Relaxed structures: Ni2Ge

Hydrostatic pressure was applied to Ni2Ge. The atoms and the lattice relaxed at each pressure.

Ni2Ge (P63/mmc), at 5 GPa, relaxed in r2SCAN (VASP):
{"group": "P6_3/mmc", "cell": {"a": 3.953, "c": 4.985}, "sites": [["Ge", "2c", "1/3", "2/3", 0.25], ["Ni", "2a", 0, 0, 0], ["Ni", "2d", "1/3", "2/3", 0.75]]}

Ni2Ge (P63/mmc), at 5 GPa, relaxed in PBEsol (Quantum ESPRESSO):
{"group": "P6_3/mmc", "cell": {"a": 3.945, "c": 4.962}, "sites": [["Ge", "2c", "1/3", "2/3", 0.25], ["Ni", "2a", 0, 0, 0], ["Ni", "2d", "1/3", "2/3", 0.75]]}

Ni2Ge (P63/mmc), at 5 GPa, relaxed in LDA (CP2K):
{"group": "P6_3/mmc", "cell": {"a": 3.898, "c": 4.925}, "sites": [["Ge", "2c", "1/3", "2/3", 0.25], ["Ni", "2a", 0, 0, 0], ["Ni", "2d", "1/3", "2/3", 0.75]]}

Ni2Ge (P63/mmc), at 10 GPa, relaxed in r2SCAN (VASP):
{"group": "P6_3/mmc", "cell": {"a": 3.928, "c": 4.94}, "sites": [["Ge", "2c", "1/3", "2/3", 0.25], ["Ni", "2a", 0, 0, 0], ["Ni", "2d", "1/3", "2/3", 0.75]]}

Ni2Ge (P63/mmc), at 10 GPa, relaxed in PBEsol (Quantum ESPRESSO):
{"group": "P6_3/mmc", "cell": {"a": 3.92, "c": 4.919}, "sites": [["Ge", "2c", "1/3", "2/3", 0.25], ["Ni", "2a", 0, 0, 0], ["Ni", "2d", "1/3", "2/3", 0.75]]}

Ni2Ge (P63/mmc), at 10 GPa, relaxed in LDA (CP2K):
{"group": "P6_3/mmc", "cell": {"a": 3.876, "c": 4.885}, "sites": [["Ge", "2c", "1/3", "2/3", 0.25], ["Ni", "2a", 0, 0, 0], ["Ni", "2d", "1/3", "2/3", 0.75]]}

Ni2Ge (P63/mmc), at 15 GPa, relaxed in r2SCAN (VASP):
{"group": "P6_3/mmc", "cell": {"a": 3.905, "c": 4.9}, "sites": [["Ge", "2c", "1/3", "2/3", 0.25], ["Ni", "2a", 0, 0, 0], ["Ni", "2d", "1/3", "2/3", 0.75]]}

Ni2Ge (P63/mmc), at 15 GPa, relaxed in PBEsol (Quantum ESPRESSO):
{"group": "P6_3/mmc", "cell": {"a": 3.897, "c": 4.881}, "sites": [["Ge", "2c", "1/3", "2/3", 0.25], ["Ni", "2a", 0, 0, 0], ["Ni", "2d", "1/3", "2/3", 0.75]]}

Ni2Ge (P63/mmc), at 15 GPa, relaxed in LDA (CP2K):
{"group": "P6_3/mmc", "cell": {"a": 3.856, "c": 4.849}, "sites": [["Ge", "2c", "1/3", "2/3", 0.25], ["Ni", "2a", 0, 0, 0], ["Ni", "2d", "1/3", "2/3", 0.75]]}

Ni2Ge (P63/mmc), at 20 GPa, relaxed in r2SCAN (VASP):
{"group": "P6_3/mmc", "cell": {"a": 3.884, "c": 4.864}, "sites": [["Ge", "2c", "1/3", "2/3", 0.25], ["Ni", "2a", 0, 0, 0], ["Ni", "2d", "1/3", "2/3", 0.75]]}

Ni2Ge (P63/mmc), at 20 GPa, relaxed in PBEsol (Quantum ESPRESSO):
{"group": "P6_3/mmc", "cell": {"a": 3.876, "c": 4.847}, "sites": [["Ge", "2c", "1/3", "2/3", 0.25], ["Ni", "2a", 0, 0, 0], ["Ni", "2d", "1/3", "2/3", 0.75]]}

Ni2Ge (P63/mmc), at 20 GPa, relaxed in LDA (CP2K):
{"group": "P6_3/mmc", "cell": {"a": 3.837, "c": 4.817}, "sites": [["Ge", "2c", "1/3", "2/3", 0.25], ["Ni", "2a", 0, 0, 0], ["Ni", "2d", "1/3", "2/3", 0.75]]}
